Tetragonal BaZrO2Te from first principles

This crystal was modelled from BaTiO2S (P4/mmm; itself made from BaTiO3 by substitution) by replacing Ti by Zr, then replacing S by Te.

The geometry is from PBEsol (our DFT code, 420 eV cutoff) under symmetry constraints. Single-point runs followed with the hybrid PBE0 (VASP). Values from the machine-learned potential SevenNet-0 follow a separate relaxation.

Computing times, on virtual CPUs of a shared Intel Xeon (Granite Rapids) server
Method | k-points | One run
PBEsol (our DFT code) | 6×6×5 | 16 s on 1 CPU
r2SCAN (VASP) | 6×6×5 | not given
PBE0 (VASP) | 3×3×3 | not given
SevenNet-0 | n/a | under 1 s on 1 CPU
One run is the wall time to compute the 5-atom cell from scratch, at fixed geometry with those k-points, plus any analysis of its bands, orbitals and charges, which differs between methods.

A machine-learned potential finds that this structure, once disturbed, distorts and gains at least 380 meV per atom. The PBE0 k-mesh misses a band edge, which was reached by a step of 0.28 eV along the PBEsol bands. Spin-orbit coupling is left out of the properties listed below, though the crystal holds Te.

The crystal is tetragonal (P4/mmm). Its primitive cell in extended XYZ format, in Å:
5
Lattice="4.3623 0 0 0 4.3623 0 0 0 5.6899" pbc="T T T"
O 2.181 0 0
O 0 2.181 0
Te 0 0 2.845
Zr 0 0 0
Ba 2.181 2.181 2.845

Ba has 4 Te at 3.08 Å; Zr has 4 O at 2.18 and 2 Te at 2.84 Å.

Property | Method and value
Band gap (eV) | PBEsol gives 1.24, PBE0 gives 2.82
Formation energy (eV/atom) | PBEsol gives −2.150, SevenNet-0 gives −2.092
Volume per atom (Å³) | PBEsol gives 21.66, SevenNet-0 gives 22.55
Bulk modulus (GPa) | PBEsol gives 91, SevenNet-0 gives 79
Harmonic-mean electron mass (m_e) | PBEsol gives 0.283
Harmonic-mean hole mass (m_e) | PBEsol gives 0.46

In PBEsol the gap is indirect; the valence edge is mainly Te p and O p; the conduction edge is mainly Ba d. In VASP, PBEsol gives a harmonic-mean electron mass of 0.251 m_e.

At 0 K, PBEsol finds it unstable, with imaginary vibration at the zone centre (down to 273i cm⁻¹).